Relaxed structures: LiCuClBr

In LiCuClBr, every Cl atom was replaced by H, F or I. Each began in the structure of LiCuClBr, and the atoms and the lattice relaxed within its symmetry.

LiCuClBr (R3m), relaxed in PBE (VASP):
{"group": "R3m", "cell": {"a": 4.013, "c": 19.31}, "sites": [["Br", "3a", 0, 0, 0.6895], ["Cl", "3a", 0, 0, 0.1887], ["Cu", "3a", 0, 0, 0.0671], ["Li", "3a", 0, 0, 0.5546]]}
